Computed properties of Sr2SmIn (Fm-3m)

Sr2SmIn was built from Sr2LaIn (Fm-3m; itself made from LiCa2In by substitution) by replacing La by Sm.

We optimised the atoms and lattice with plane-wave PBE in VASP, keeping the symmetry. For comparison we relaxed it with the machine-learned potential PET-OMat-S.

Computing times, on virtual CPUs of a shared server
Method | k-points | One run
PBE (VASP) | 7×7×7 | 6.8 min on 2 CPUs
PET-OMat-S | n/a | under 1 s on 1 CPU
One run is the wall time to compute the 4-atom cell from scratch, at fixed geometry with those k-points, plus any analysis of its bands, orbitals and charges, which differs between methods.

A machine-learned potential finds that this structure, once disturbed, distorts and gains at least 198 meV per atom. The density of states is a broadened average over interpolated bands, and can be 20% or more from the value at the Fermi level itself. PBE: The 4f electrons are frozen in the core as in Lu3+, so there are no 4f levels or moments; without U the 4f levels lie too near the Fermi level. The Fermi velocity is from interpolated bands, which at times puts it 10 to 20% too low. The spins were started parallel, and another order may lie lower.

The crystal is cubic (Fm-3m). Its primitive cell in JSON:
{"lattice_angstrom": [[0.0, 4.2418, 4.2418], [4.2418, 0.0, 4.2418], [4.2418, 4.2418, 0.0]], "species": ["Sr", "Sr", "In", "Sm"], "fractional": [[0.75, 0.75, 0.75], [0.25, 0.25, 0.25], [0.5, 0.5, 0.5], [0.0, 0.0, 0.0]]}

Formation energy (eV/atom): PBE gives −0.086, PET-OMat-S gives 0.019
Spin moment per atom (μB): PBE gives 1.68
Volume per atom (Å³): PBE gives 38.16, PET-OMat-S gives 37.41
Density of states at E_F (states/eV per atom): PBE gives 3.43
Mean Fermi velocity (10⁵ m/s): PBE gives 0.7

It has no band gap in PBE, and the states at the Fermi level are mainly Sm f.

At 0 K, PET-OMat-S finds almost no stiffness against one strain.